Relaxed structures from a DFT study of interstitial Cr in CeO2 (Fm-3m)

They can include metastable forms and reference structures, such as a clean host or a free molecule. Learned potentials proposed many of the starting structures, and made any amorphous part.

A periodic cell (Ce20CrO40, charge +4, atomic moments summing to 1.8 μB), relaxed in r2SCAN:
61
Lattice="-2.7188 5.4377 8.1565 8.1565 5.4377 2.7188 -8.1565 5.4377 -2.7188" pbc="T T T"
O -6.747 6.721 -1.292
Ce -5.366 5.367 -0.073
Ce -2.719 2.656 -0.004
Ce -2.72 8.158 0.001
Ce -0.07 5.369 0.066
O -4.066 4.05 1.294
O 1.31 6.722 1.287
O -1.335 9.501 1.329
O 1.377 9.455 1.326
O 1.342 4.017 1.384
O -1.38 4.058 1.424
O 4.052 4.062 1.388
O -4.169 6.742 1.353
O -1.429 6.779 1.354
O -4.066 9.473 1.375
O 4.044 6.755 1.474
O -7.161 7.184 1.743
Ce -0.027 2.63 2.512
Ce -2.744 5.45 2.684
Ce -0.039 8.186 2.668
Cr -8.164 8.467 2.707
Ce -2.712 10.87 2.707
Ce 2.694 5.393 2.779
Ce -5.238 8.12 2.768
O -7.008 9.253 3.895
O -9.446 9.603 3.948
O -1.475 12.152 3.922
O -1.367 6.756 4.046
O 6.831 6.755 3.96
O 1.366 6.936 4.031
O 1.379 9.673 4.028
O -3.992 6.806 4.056
O 4.078 6.765 4.12
O -1.363 9.438 4.095
O -4.134 9.532 4.137
O -4.16 12.244 4.096
O -1.158 3.834 4.244
O 1.281 4.164 4.194
Ce 0 5.781 5.434
Ce 2.747 8.18 5.395
Ce 0.003 10.741 5.438
Ce -10.85 10.829 5.372
Ce -2.919 13.561 5.385
Ce -2.747 8.182 5.473
Ce -5.409 10.888 5.47
O -0.991 12.621 6.412
O -6.775 9.496 6.724
O 4.131 9.531 6.734
O 1.369 6.747 6.824
O -4.074 6.765 6.752
O -1.364 6.936 6.838
O 1.362 9.427 6.774
O -1.378 9.674 6.841
O -6.726 12.217 6.798
O -3.988 12.181 6.8
O -4.088 9.489 6.857
O 1.479 12.133 6.952
Ce 0.04 8.183 8.201
Ce 2.714 10.868 8.166
Ce 0.028 13.502 8.353
O 4.062 9.471 9.498

A periodic cell (Ce20CrO40, charge +2), relaxed in r2SCAN:
61
Lattice="-2.7188 5.4377 8.1565 8.1565 5.4377 2.7188 -8.1565 5.4377 -2.7188" pbc="T T T"
O -6.777 6.78 -1.373
Ce -2.726 2.718 -0.01
Ce -5.436 5.451 -0.01
Ce -2.721 8.156 -0.019
O -4.075 4.082 1.334
O -1.358 4.099 1.338
O 1.377 4.091 1.343
O -4.074 6.775 1.34
O -1.368 6.796 1.331
O 1.334 6.78 1.335
O -4.07 9.536 1.34
O -1.366 9.516 1.332
O 1.337 9.529 1.337
O -6.902 6.901 1.451
Ce 0.009 2.717 2.59
Ce -2.715 5.431 2.694
Ce 2.719 5.421 2.71
Cr -8.16 8.157 2.691
Ce -5.325 8.156 2.704
Ce -0.026 8.156 2.677
Ce -2.712 10.883 2.696
O -1.383 6.796 4.041
O 1.374 6.797 4.037
O -9.428 9.42 3.96
O -6.909 9.409 3.957
O -1.384 9.512 4.042
O 1.374 9.518 4.037
O -4.077 12.219 4.037
O -4.086 6.782 4.08
O 4.082 6.791 4.056
O 6.8 6.776 4.053
O -4.089 9.531 4.083
O -1.253 3.972 4.159
O 1.261 3.979 4.163
O -1.261 12.332 4.151
Ce -0.005 5.556 5.42
Ce -2.746 8.156 5.442
Ce 2.738 8.156 5.392
Ce -0.005 10.756 5.42
Ce -5.45 10.863 5.425
Ce -2.833 13.594 5.412
O -1.263 12.338 6.671
O 1.258 12.33 6.685
O -4.094 6.798 6.786
O -1.381 6.8 6.798
O 1.381 6.793 6.793
O -6.803 9.535 6.786
O -4.093 9.513 6.789
O -1.382 9.517 6.798
O 1.38 9.513 6.792
O 4.082 9.531 6.753
O -6.793 12.235 6.784
O -4.088 12.213 6.775
Ce -2.726 10.888 8.125
Ce 2.705 10.888 8.141
Ce 0.02 8.156 8.153
Ce -0.011 13.593 8.247
O 1.361 9.514 9.503
O 4.065 9.535 9.493
O 1.353 12.215 9.509
Ce 5.432 10.86 10.842

A periodic cell (Ce20CrO40, charge +6), relaxed in r2SCAN:
61
Lattice="-2.7188 5.4377 8.1565 8.1565 5.4377 2.7188 -8.1565 5.4377 -2.7188" pbc="T T T"
O -6.786 6.744 -1.399
Ce -2.701 2.682 0.04
Ce -5.425 5.435 -0.028
Ce -2.719 8.151 0.013
Ce -0.079 5.318 0.135
O 1.353 6.736 1.232
O -4.068 4.078 1.317
O -6.774 6.712 1.347
O -1.394 9.509 1.327
O 1.351 9.476 1.278
O 4.093 4.101 1.375
O -4.052 6.756 1.364
O -1.377 6.765 1.352
O -4.174 9.466 1.373
O -1.368 4.006 1.489
O 1.374 4.02 1.524
O 4.079 6.769 1.466
O -7.072 9.269 1.66
Ce -0.007 2.52 2.618
Ce -0.04 8.205 2.601
Ce 2.771 5.407 2.741
Ce -2.735 5.452 2.679
Ce -2.75 10.838 2.722
Ce -5.305 8.001 2.752
Cr -8.314 8.893 2.883
O -9.403 9.776 3.924
O -1.439 12.128 3.94
O 6.808 6.733 4.005
O -1.387 6.846 4.019
O 1.405 6.821 3.973
O -7.042 9.393 3.997
O 1.369 9.47 3.992
O -4.003 6.778 4.073
O 4.095 6.773 4.113
O -4.202 9.509 4.136
O -1.374 9.462 4.079
O -4.169 12.216 4.084
O -1.252 3.919 4.301
Ce 0.087 10.74 5.344
Ce -0.016 6.136 5.44
Ce 2.78 8.208 5.363
Ce -3.002 13.515 5.359
Ce -2.814 8.266 5.454
Ce -5.436 10.891 5.503
O -0.725 12.87 6.161
O 1.383 9.469 6.745
O 4.129 9.502 6.736
O -4.079 6.789 6.778
O 1.375 6.846 6.848
O -1.389 7.095 6.814
O -6.773 9.505 6.763
O -3.966 12.177 6.808
O -6.746 12.254 6.813
O -4.106 9.504 6.882
O -1.354 9.836 6.865
O 1.502 12.168 6.885
Ce -2.762 5.47 8.132
Ce 0.03 8.266 8.243
Ce 2.742 10.875 8.152
Ce 0.082 13.509 8.446
O 4.103 9.474 9.487

A periodic cell (Ce20CrO40, charge +6, atomic moments summing to 1.8 μB), relaxed in r2SCAN:
61
Lattice="-2.7188 5.4377 8.1565 8.1565 5.4377 2.7188 -8.1565 5.4377 -2.7188" pbc="T T T"
O -6.757 6.735 -1.446
Ce -2.674 2.684 0.045
Ce -5.409 5.406 -0.029
Ce -2.761 8.114 0.027
Ce -0.024 5.373 0.074
O 1.332 9.482 1.226
O -4.038 4.059 1.328
O -6.678 6.665 1.321
O 1.359 6.73 1.311
O -1.431 9.488 1.329
O 1.428 4.044 1.417
O -4.024 6.747 1.379
O 4.119 6.746 1.428
O -1.35 6.767 1.352
O -4.21 9.46 1.366
O -1.318 4.045 1.468
O -7.186 9.214 1.575
Ce 0.118 2.59 2.496
Ce -0.031 8.21 2.632
Ce 2.776 5.416 2.69
Ce -2.724 5.468 2.695
Ce 8.109 5.458 2.708
Ce -5.358 7.999 2.74
Cr -8.512 8.562 2.733
Ce -2.802 10.781 2.66
O -9.574 9.633 3.748
O -7.203 9.239 3.907
O 1.42 6.773 3.996
O -1.342 6.947 4.037
O 1.368 9.436 4.008
O 6.81 6.714 4.127
O -4.01 6.768 4.091
O 4.109 6.753 4.08
O -4.226 9.467 4.119
O -1.411 9.691 4.06
O -4.043 12.153 4.054
O -1.037 12.673 4.302
O -1.395 4.188 4.404
Ce 0.03 5.92 5.416
Ce 2.777 8.169 5.352
Ce 0.116 10.762 5.422
Ce -3.12 13.525 5.43
Ce -2.749 8.234 5.46
Ce -5.44 10.833 5.496
O -1.069 12.674 6.601
O -4.049 6.792 6.827
O 1.441 6.765 6.815
O -1.346 6.944 6.781
O 1.397 9.438 6.753
O -6.747 9.481 6.77
O 4.077 9.491 6.751
O -1.333 9.691 6.835
O 1.458 12.122 6.817
O -6.77 12.211 6.801
O -4.073 12.159 6.817
O -4.064 9.497 6.861
Ce 0.069 8.198 8.177
Ce 2.743 10.87 8.156
Ce 0.079 13.483 8.394
O 1.386 9.506 9.517
O 4.053 9.489 9.528

A periodic cell (Ce20CrO40, charge +3, atomic moments summing to 2.7 μB), relaxed in r2SCAN:
61
Lattice="-2.7188 5.4377 8.1565 8.1565 5.4377 2.7188 -8.1565 5.4377 -2.7188" pbc="T T T"
O -6.764 6.731 -1.293
Ce -5.38 5.386 -0.056
Ce -2.717 2.662 -0.001
Ce -2.719 8.14 -0.004
Ce -0.058 5.383 0.051
O -4.065 4.043 1.323
O 1.327 6.731 1.289
O -1.348 9.495 1.326
O 1.367 9.469 1.299
O 1.351 4.031 1.413
O -1.375 4.065 1.367
O 4.066 4.058 1.388
O -4.151 6.735 1.357
O -1.413 6.776 1.352
O -4.1 9.463 1.363
O 4.061 6.751 1.462
O -7.12 7.163 1.69
Ce -0.061 2.636 2.551
Ce -2.729 5.415 2.701
Ce -0.028 8.193 2.657
Cr -8.157 8.559 2.715
Ce -2.726 10.85 2.699
Ce 2.698 5.405 2.769
Ce -5.269 8.094 2.792
O -9.373 9.633 3.903
O -1.483 12.1 3.935
O -1.36 6.772 4.041
O 6.815 6.75 3.969
O 1.373 6.944 4.026
O -6.859 9.271 4.027
O 1.381 9.673 4.025
O -1.298 3.834 4.123
O -3.987 6.784 4.072
O 4.069 6.758 4.107
O -1.344 9.428 4.089
O -4.087 9.519 4.125
O -4.169 12.22 4.078
O 1.215 4.197 4.248
Ce -0.001 5.81 5.435
Ce 2.744 8.188 5.408
Ce 0 10.79 5.435
Ce -2.89 13.533 5.356
Ce -2.74 8.186 5.465
Ce -5.427 10.855 5.451
O -1.037 12.6 6.46
O 4.087 9.52 6.745
O -4.069 6.757 6.762
O 1.361 6.772 6.827
O -1.372 6.944 6.845
O 1.343 9.428 6.78
O -6.781 9.503 6.784
O -4.091 9.479 6.826
O -1.381 9.674 6.845
O -6.744 12.214 6.798
O -4.004 12.171 6.796
O 1.484 12.098 6.935
Ce -2.698 5.406 8.101
Ce 0.028 8.193 8.213
Ce 2.727 10.847 8.17
Ce 0.059 13.511 8.317
O 4.101 9.463 9.507

A periodic cell (Ce20CrO40, charge +5, atomic moments summing to 0.9 μB), relaxed in r2SCAN:
61
Lattice="-2.7188 5.4377 8.1565 8.1565 5.4377 2.7188 -8.1565 5.4377 -2.7188" pbc="T T T"
O -6.74 6.694 -1.297
Ce -5.351 5.342 -0.102
Ce -2.717 2.639 -0.001
Ce -2.719 8.154 -0.005
Ce -0.088 5.34 0.096
O -4.065 4.041 1.272
O -4.192 6.733 1.347
O 1.304 6.695 1.291
O 1.385 9.422 1.311
O -1.328 9.496 1.321
O 1.334 3.984 1.4
O 4.046 4.06 1.393
O -1.443 6.773 1.352
O -4.054 9.453 1.381
O -1.388 4.036 1.463
O 4.04 6.742 1.488
O -7.209 7.296 1.793
Ce -0.028 2.579 2.471
Ce -2.758 5.456 2.665
Ce -0.05 8.194 2.66
Cr -8.156 8.53 2.714
Ce -2.71 10.858 2.706
Ce 2.685 5.384 2.804
Ce -5.202 8.113 2.761
O 6.837 6.741 3.944
O -7.063 9.201 3.877
O -9.468 9.697 3.911
O -1.463 12.09 3.907
O -1.379 6.737 4.038
O -3.999 6.814 4.047
O 1.361 6.993 4.029
O 1.374 9.73 4.018
O 4.075 6.757 4.128
O -1.365 9.41 4.109
O -4.158 9.531 4.143
O -4.157 12.251 4.103
O 1.31 4.257 4.239
O -1.094 3.764 4.273
Ce -0.001 5.852 5.435
Ce 2.757 8.19 5.387
Ce 0 10.739 5.435
Ce -2.957 13.551 5.388
Ce -2.754 8.19 5.485
Ce -5.397 10.897 5.487
O -0.947 12.736 6.356
O -4.075 6.757 6.741
O -6.768 9.473 6.689
O 4.159 9.531 6.727
O 1.378 6.736 6.83
O -1.359 6.994 6.842
O 1.364 9.409 6.76
O -6.714 12.209 6.798
O -3.963 12.17 6.805
O -4.092 9.479 6.878
O -1.374 9.732 6.851
O 1.463 12.088 6.963
Ce -2.685 5.385 8.065
Ce 0.052 8.194 8.21
Ce 2.711 10.855 8.164
Ce 0.027 13.454 8.396
O 4.056 9.454 9.489

A periodic cell (Ce20CrO40, charge +6), relaxed in r2SCAN:
61
Lattice="-2.7188 5.4377 8.1565 8.1565 5.4377 2.7188 -8.1565 5.4377 -2.7188" pbc="T T T"
O -4.118 6.731 -1.364
O -6.796 6.798 -1.341
Ce -2.695 3.251 0.007
Ce -2.84 8.046 -0.044
Ce -5.498 5.462 0.054
O -1.83 10.032 0.959
O 1.302 4.053 1.316
O 1.513 6.764 1.32
O -1.296 7.036 1.348
O 4.029 3.979 1.356
O -4.107 4.057 1.395
O -1.347 4.284 1.373
O -4.074 6.72 1.372
O -6.831 6.793 1.36
O -4.211 9.389 1.408
O 1.292 9.472 1.358
O 4.436 6.5 1.525
Ce -0.019 2.746 2.731
Ce 2.638 5.267 2.68
Cr 5.771 5.929 2.72
Ce -5.445 8.144 2.722
Ce -2.678 5.523 2.779
Ce 0.125 8.067 2.769
Ce -2.787 10.828 2.952
O 4.458 6.483 3.805
O 6.759 6.902 3.894
O 1.288 4.035 4.037
O -1.347 9.475 3.965
O -4.125 12.251 3.988
O -1.375 4.076 4.072
O -4.013 6.821 4.142
O -1.262 6.798 4.083
O 1.512 6.753 4.056
O -9.465 9.492 4.054
O -6.79 9.521 4.052
O -4.07 9.524 4.148
O 1.355 9.489 4.079
O -1.405 12.237 4.052
Ce 0.054 5.421 5.396
Ce -2.655 8.202 5.414
Ce -10.482 10.864 5.396
Ce -5.494 10.935 5.38
Ce -0.014 10.887 5.398
Ce -2.711 13.613 5.389
Ce 2.673 8.177 5.452
O 1.352 9.502 6.735
O -1.36 9.555 6.729
O -4.104 12.366 6.729
O -1.358 6.821 6.761
O 1.335 6.821 6.777
O -6.858 9.498 6.764
O 4.089 9.5 6.783
O -4.058 9.635 6.785
O 1.343 12.231 6.824
O -1.358 12.278 6.759
O -4.117 6.808 7.006
Ce 2.715 10.809 7.938
Ce -0.007 8.184 8.13
Ce -2.662 10.99 8.109
Ce 0.024 13.578 8.092
O 3.938 9.853 9.581

A periodic cell (Ce20CrO40, charge +6), relaxed in r2SCAN:
61
Lattice="-2.7188 5.4377 8.1565 8.1565 5.4377 2.7188 -8.1565 5.4377 -2.7188" pbc="T T T"
O -4.149 6.79 -1.373
O -6.897 6.944 -1.367
Ce -2.615 2.674 -0.082
Ce -5.502 5.588 -0.115
Ce -2.727 8.088 -0.061
O 4.042 3.991 1.35
O -1.511 4.07 1.345
O 1.271 4.228 1.332
O -6.841 6.692 1.344
O -4.044 6.674 1.341
O -1.249 6.785 1.318
O -4.1 9.471 1.347
O 1.26 9.682 1.3
O -1.489 9.522 1.355
O 1.934 7.394 1.968
Ce -0.319 8.271 2.633
Ce 2.76 5.097 2.686
Ce 8.123 5.449 2.722
Ce -2.689 5.462 2.746
Ce -5.431 8.103 2.718
Ce -0.106 2.719 2.762
Ce -2.759 10.872 2.776
Cr 2.499 7.952 3.438
O 3.811 6.854 3.937
O 3.743 9.188 3.871
O 1.422 9.256 3.941
O 1.344 4.026 4.044
O -1.351 6.822 4.022
O -6.773 9.545 4.032
O -1.366 4.117 4.094
O -4.061 6.802 4.064
O 6.654 6.777 4.141
O -9.476 9.528 4.055
O -4.058 9.512 4.055
O -1.342 9.598 4.053
O -4.066 12.224 4.132
O -1.39 12.272 4.201
O 1.447 6.878 4.269
Ce -2.713 8.148 5.409
Ce -0.041 5.412 5.468
Ce -5.457 10.801 5.462
Ce -0.055 10.956 5.51
Ce -2.67 13.613 5.552
Ce 2.714 8.199 6.088
O -4.012 6.802 6.803
O -1.357 6.78 6.76
O -6.811 9.508 6.766
O -4.093 9.472 6.77
O -1.413 9.522 6.758
O 1.299 9.589 6.846
O -4.114 12.183 6.777
O 1.348 12.29 6.766
O 1.32 6.801 6.897
O 4.125 9.568 6.86
O -1.363 12.243 7.017
Ce -0.139 8.154 8.138
Ce -2.832 10.797 8.069
Ce 0.093 13.697 8.073
Ce 2.738 10.968 8.212
O 4.075 9.485 9.542
O 1.488 12.186 9.462

A periodic cell (Ce20CrO40, charge +4, atomic moments summing to 1.8 μB), relaxed in r2SCAN:
61
Lattice="-2.7188 5.4377 8.1565 8.1565 5.4377 2.7188 -8.1565 5.4377 -2.7188" pbc="T T T"
O -6.727 6.772 -1.345
Ce -2.736 2.71 -0.033
Ce -5.401 5.421 -0.026
Ce -0.036 5.415 0.038
Ce -2.698 8.205 -0.006
O -4.072 4.081 1.287
O 1.358 4.074 1.319
O -4.086 6.791 1.344
O 1.317 6.773 1.285
O -1.363 4.109 1.419
O 4.041 4.111 1.37
O -1.39 6.805 1.351
O 4.05 6.815 1.356
O -1.326 9.526 1.361
O 1.383 9.499 1.44
O -3.999 9.55 1.376
O -6.896 6.917 1.489
Ce 0.035 2.701 2.475
Cr -7.981 7.981 2.566
Ce 2.724 5.413 2.728
Ce -2.746 5.476 2.658
Ce -0.016 8.13 2.693
Ce -5.178 8.187 2.712
Ce -2.655 10.912 2.727
O -7.149 9.202 3.771
O 6.792 6.816 4.021
O 1.401 3.931 4.072
O -1.373 6.682 4.059
O -4.038 6.834 4.066
O 1.371 6.784 4.054
O 4.097 6.794 4.08
O -1.374 9.421 4.077
O 1.396 9.503 4.076
O -4.122 9.578 4.123
O -1.184 12.199 4.054
O -4.022 12.278 4.086
O -9.66 9.68 4.192
O -1.028 3.765 4.415
Ce 2.78 8.122 5.399
Ce 0.032 10.602 5.42
Ce -0.021 5.599 5.47
Ce -2.738 8.161 5.475
Ce -5.355 10.945 5.497
Ce -2.854 13.678 5.457
O -1.053 12.601 6.48
O -6.782 9.57 6.699
O 4.162 9.574 6.738
O 1.362 12.216 6.657
O 1.42 6.687 6.819
O -4.106 6.818 6.751
O -1.33 6.937 6.795
O 1.413 9.42 6.803
O -1.365 9.629 6.816
O -3.972 12.246 6.813
O -6.716 12.264 6.806
O -4.076 9.535 6.851
Ce -2.735 5.446 8.142
Ce 2.691 10.918 8.127
Ce 0.059 8.157 8.182
Ce -0.04 13.633 8.308
O 3.975 9.543 9.475

A periodic cell (Ce39CrO78, charge +4, atomic moments summing to 1.8 μB), relaxed in r2SCAN:
118
Lattice="-8.1565 5.4377 8.1565 -8.1565 -8.1565 5.4377 8.1565 5.4377 8.1565" pbc="T T T"
O -1.323 -1.362 1.325
Ce -2.63 -0.067 2.63
O -1.326 -1.372 4.039
O -1.455 1.336 4.048
O -4.078 -4.017 4.082
O -4.042 -1.22 4.051
O 1.306 1.373 4.057
O -4.452 1.756 4.46
Ce -2.713 -2.697 5.433
Ce -5.436 -0.116 5.444
Ce 0.032 -0.006 5.415
Ce 2.718 2.736 5.423
Cr -5.445 3.041 5.431
Ce -5.447 -5.36 5.469
Ce -2.504 2.698 5.483
O -6.42 1.758 6.427
O -4.278 3.854 6.6
O -6.707 4.174 6.686
O -6.782 -6.765 6.778
O -4.097 -4.067 6.803
O -6.81 -4.016 6.806
O -4.101 -1.401 6.786
O -1.362 -1.341 6.778
O -6.836 -1.224 6.83
O -1.243 1.379 6.788
O 1.419 1.375 6.784
O -1.414 4.11 6.845
O 1.338 4.086 6.803
O 4.069 4.084 6.784
O -3.936 1.3 6.949
Ce -8.151 -5.422 8.133
Ce 2.727 5.413 8.132
Ce -5.441 -2.701 8.188
Ce -8.236 -0.076 8.233
Ce -2.716 0.015 8.176
Ce 0.034 2.734 8.188
Ce -5.389 2.7 8.372
O -6.814 1.335 9.437
O -9.505 -4.09 9.531
O -6.788 -4.073 9.516
O -4.057 -4.052 9.513
O -9.538 -1.369 9.542
O -6.827 -1.372 9.535
O -4.1 -1.343 9.54
O -1.374 -1.333 9.495
O -9.527 1.351 9.53
O -1.361 1.404 9.53
O 1.361 1.37 9.514
O -6.777 4.088 9.511
O -4.035 4.116 9.464
O -1.336 4.118 9.542
O 1.393 4.084 9.525
O 4.121 4.075 9.488
O -4.085 1.384 9.632
Ce -8.142 -2.705 10.891
Ce -2.731 -2.687 10.877
Ce -5.433 -0.016 10.915
Ce -10.859 0.062 10.886
Ce -0.034 0.062 10.873
Ce -8.149 2.725 10.875
Ce -2.695 2.74 10.915
Ce 2.719 2.732 10.866
Ce -0.001 5.443 10.877
Ce -5.44 5.484 10.876
O 1.22 6.748 12.101
O -6.792 -1.357 12.209
O -1.348 -1.355 12.213
O 1.352 -1.249 12.233
O -9.512 1.378 12.226
O -6.793 1.371 12.219
O 1.349 1.396 12.237
O -6.779 4.091 12.217
O -4.076 4.092 12.212
O -4.14 6.811 12.228
O -1.476 6.814 12.242
O -4.069 -1.354 12.273
O -12.21 -1.332 12.261
O -9.508 -1.332 12.253
O -4.068 1.367 12.285
O -1.359 1.372 12.251
O 1.383 4.049 12.265
O -1.352 4.087 12.275
Ce -0.218 8.137 13.547
Ce -8.178 0.02 13.566
Ce -2.696 0.005 13.594
Ce -5.432 2.744 13.57
Ce -0.015 2.732 13.607
Ce -2.748 5.413 13.593
Ce -10.82 -2.645 13.654
O -1.317 -1.385 14.913
O -6.787 -1.346 14.852
O -9.54 1.402 14.929
O -6.816 4.097 14.926
O -4.103 4.068 14.945
O -4.024 6.8 14.941
O -1.371 9.511 14.931
O -4.047 -1.385 15.047
O -12.222 -1.33 14.956
O -9.52 -1.324 14.951
O -4.091 1.349 14.961
O -1.381 1.346 14.973
O -6.837 1.389 14.988
O -1.404 4.044 15.004
O -1.265 6.758 14.968
Ce -5.481 -0.024 16.095
Ce -8.212 2.787 16.249
Ce -10.912 0.029 16.292
Ce -2.753 2.708 16.331
Ce -5.435 5.493 16.266
Ce -2.727 8.157 16.312
O -9.465 1.397 17.63
O -6.83 4.082 17.631
O -4.073 4.187 17.656
O -4.082 6.84 17.666
O -4.178 1.449 17.772
O -6.607 1.143 17.854
Ce -5.438 3.076 19.023
Ce -8.121 2.737 21.706

A periodic cell (Ce39CrO78, charge +2), relaxed in r2SCAN:
118
Lattice="-8.1565 5.4377 8.1565 -8.1565 -8.1565 5.4377 8.1565 5.4377 8.1565" pbc="T T T"
O -1.369 -1.35 1.374
Ce -2.71 -0.006 2.713
O -4.074 -4.079 4.078
O -4.06 -1.357 4.066
O -1.355 -1.363 4.083
O -1.361 1.345 4.059
O 1.36 1.361 4.076
O -4.181 1.462 4.184
Ce -8.16 -8.152 5.442
Ce -5.436 -5.421 5.447
Ce -2.705 -2.729 5.441
Ce -5.436 -0.121 5.441
Ce 0.014 -0.014 5.438
Cr -5.436 2.719 5.436
Ce -2.596 2.719 5.438
Ce 2.721 2.719 5.438
O -6.692 1.463 6.696
O -4.174 1.459 6.701
O -6.697 3.981 6.697
O -4.18 3.976 6.692
O -6.795 -6.79 6.796
O -6.793 -4.074 6.799
O -4.078 -4.075 6.799
O -6.814 -1.355 6.817
O -4.058 -1.357 6.816
O -1.346 -1.372 6.807
O -1.358 1.34 6.811
O 1.361 1.358 6.796
O -1.361 4.093 6.818
O 1.36 4.076 6.799
O 4.08 4.077 6.799
Ce -8.143 -5.438 8.142
Ce 2.721 5.417 8.148
Ce -5.436 -2.728 8.177
Ce -8.162 -0.005 8.163
Ce -2.712 -0.004 8.161
Ce 0.014 2.719 8.171
Ce -5.436 2.721 8.277
O -9.515 -4.059 9.502
O -6.796 -4.076 9.518
O -4.075 -4.076 9.518
O -6.795 -1.358 9.523
O -4.078 -1.356 9.524
O -9.504 -1.346 9.507
O -1.369 -1.345 9.505
O -6.812 1.347 9.514
O -4.061 1.347 9.515
O -9.515 1.364 9.519
O -1.357 1.365 9.52
O 1.363 1.355 9.514
O -6.813 4.097 9.513
O -4.059 4.098 9.511
O -1.345 4.088 9.53
O 1.362 4.071 9.519
O 4.08 4.07 9.517
Ce -8.143 -2.705 10.876
Ce -2.729 -2.704 10.876
Ce -10.862 0.009 10.873
Ce -5.436 -0.009 10.892
Ce -0.01 0.01 10.872
Ce -8.166 2.722 10.885
Ce -2.705 2.722 10.885
Ce 2.721 2.702 10.867
Ce -0.004 5.433 10.871
Ce -5.436 5.458 10.884
O -12.217 -1.362 12.249
O -9.512 -1.356 12.23
O -6.794 -1.361 12.239
O -4.077 -1.362 12.24
O -1.359 -1.356 12.229
O -9.514 1.359 12.235
O -6.797 1.359 12.234
O -4.074 1.359 12.235
O -1.357 1.359 12.235
O 1.359 1.359 12.235
O -6.794 4.08 12.231
O -4.078 4.08 12.23
O -1.359 4.075 12.24
O 1.346 4.079 12.222
O -4.076 6.799 12.234
O -1.357 6.783 12.215
O 1.46 6.895 12.336
Ce -10.867 -2.713 13.6
Ce -8.166 -0.003 13.585
Ce -2.705 -0.004 13.585
Ce -5.436 2.727 13.578
Ce -0.01 2.709 13.598
Ce -2.729 5.423 13.594
Ce -0.119 8.156 13.594
O -9.525 -1.369 14.941
O -1.345 -1.37 14.939
O -6.795 4.076 14.947
O -4.077 4.076 14.947
O -12.233 -1.353 14.952
O -6.813 -1.379 14.956
O -4.058 -1.379 14.959
O -9.515 1.355 14.95
O -6.812 1.372 14.956
O -4.061 1.371 14.954
O -1.357 1.354 14.951
O -1.369 4.064 14.963
O -4.075 6.796 14.951
O -1.356 6.777 14.968
O -1.357 9.53 14.973
Ce -5.436 -0.003 16.192
Ce -10.885 0 16.299
Ce -8.162 2.724 16.307
Ce -2.711 2.723 16.308
Ce -5.436 5.447 16.293
Ce -2.729 8.156 16.328
O -9.512 1.38 17.659
O -6.814 4.074 17.654
O -4.059 4.075 17.654
O -4.078 6.793 17.671
O -6.692 1.254 17.774
O -4.177 1.259 17.771
Ce -5.436 2.839 19.03
O -6.811 4.077 20.404

A periodic cell (Ce39CrO78, charge +6), relaxed in r2SCAN:
118
Lattice="-8.1565 5.4377 8.1565 -8.1565 -8.1565 5.4377 8.1565 5.4377 8.1565" pbc="T T T"
O -1.335 -1.33 1.334
Ce -2.708 -0.028 2.7
O -4.042 -1.395 4.04
O -4.076 -4.084 4.073
O -1.336 -1.371 4.054
O -4.069 1.298 4.078
O -1.34 1.336 4.082
O 1.351 1.373 4.053
Ce -5.341 -0.124 5.342
Ce -2.707 -2.727 5.423
Ce 0.04 -0.018 5.405
Ce 2.714 2.744 5.4
Ce -5.459 -5.326 5.505
Ce -2.574 2.575 5.474
Cr -5.644 3.441 5.654
O -6.204 1.971 6.215
O -4.328 3.929 6.729
O -6.703 4.294 6.694
O -6.83 -6.742 6.788
O -4.102 -4.063 6.802
O -6.8 -3.967 6.812
O -4.077 -1.396 6.76
O -1.349 -1.373 6.79
O -6.804 -1.114 6.805
O -1.261 1.33 6.796
O 1.42 1.371 6.763
O -1.467 4.06 6.83
O 1.315 4.072 6.786
O 4.078 4.079 6.779
O -3.935 1.294 6.904
Ce 2.713 5.392 8.123
Ce -8.166 -5.41 8.165
Ce -5.446 -2.672 8.181
Ce -8.23 -0.1 8.249
Ce -2.703 -0.022 8.165
Ce 0.015 2.723 8.171
Ce -5.335 2.661 8.507
O -6.8 1.328 9.414
O -9.64 -4.105 9.518
O -6.847 -4.07 9.516
O -4.091 -4.046 9.502
O -9.526 -1.371 9.536
O -6.836 -1.384 9.541
O -4.106 -1.343 9.52
O -1.376 -1.35 9.512
O -9.512 1.37 9.529
O -1.379 1.396 9.533
O 1.351 1.358 9.494
O -6.773 4.089 9.485
O -4.026 4.092 9.507
O -1.341 4.108 9.537
O 1.373 4.059 9.506
O 4.103 4.06 9.491
O -4.074 1.36 9.665
Ce 2.717 2.693 10.844
Ce -8.179 -2.74 10.9
Ce -2.752 -2.683 10.875
Ce -5.453 -0.05 10.942
Ce -10.806 0.087 10.89
Ce -0.089 0.099 10.874
Ce -8.16 2.747 10.887
Ce -2.682 2.741 10.949
Ce 0.012 5.409 10.851
Ce -5.448 5.492 10.89
O 1.276 6.728 12.101
O -6.809 -1.373 12.219
O -4.087 -1.362 12.227
O 1.323 -1.218 12.244
O -9.498 1.371 12.22
O -6.798 1.363 12.227
O 1.338 1.396 12.24
O 1.407 4.048 12.235
O -6.778 4.079 12.209
O -4.077 4.084 12.225
O -4.124 6.808 12.216
O -1.474 6.794 12.215
O -9.513 -1.353 12.252
O -12.205 -1.305 12.254
O -1.379 -1.341 12.254
O -4.084 1.36 12.345
O -1.371 1.387 12.251
O -1.342 4.09 12.272
Ce -0.339 8.102 13.49
Ce -0.063 -2.624 13.642
Ce -8.162 0.001 13.583
Ce -2.732 0.01 13.613
Ce -5.445 2.711 13.601
Ce 0.013 2.753 13.594
Ce -2.763 5.399 13.577
Ce -10.81 -2.659 13.655
O -6.804 -1.388 14.873
O -4.092 -1.392 14.932
O -12.25 -1.338 14.94
O -9.532 -1.344 14.943
O -9.532 1.376 14.924
O -6.801 4.072 14.923
O -4.086 4.066 14.92
O -4.01 6.807 14.924
O -1.346 9.511 14.924
O -1.37 -1.347 14.959
O -6.824 1.338 15.036
O -1.361 1.375 14.954
O -1.388 4.049 14.997
O -1.221 6.756 14.955
O -4.081 1.33 15.1
Ce -5.473 -0.145 16.176
Ce -8.219 2.768 16.23
Ce -5.429 5.528 16.2
Ce -10.941 0.02 16.262
Ce -2.687 2.722 16.258
Ce -2.729 8.175 16.326
O -9.512 1.369 17.614
O -6.837 4.139 17.609
O -4.037 4.136 17.607
O -4.071 6.803 17.647
O -6.722 1.213 17.918
O -4.401 1.133 18.001
Ce -5.437 3.389 18.997
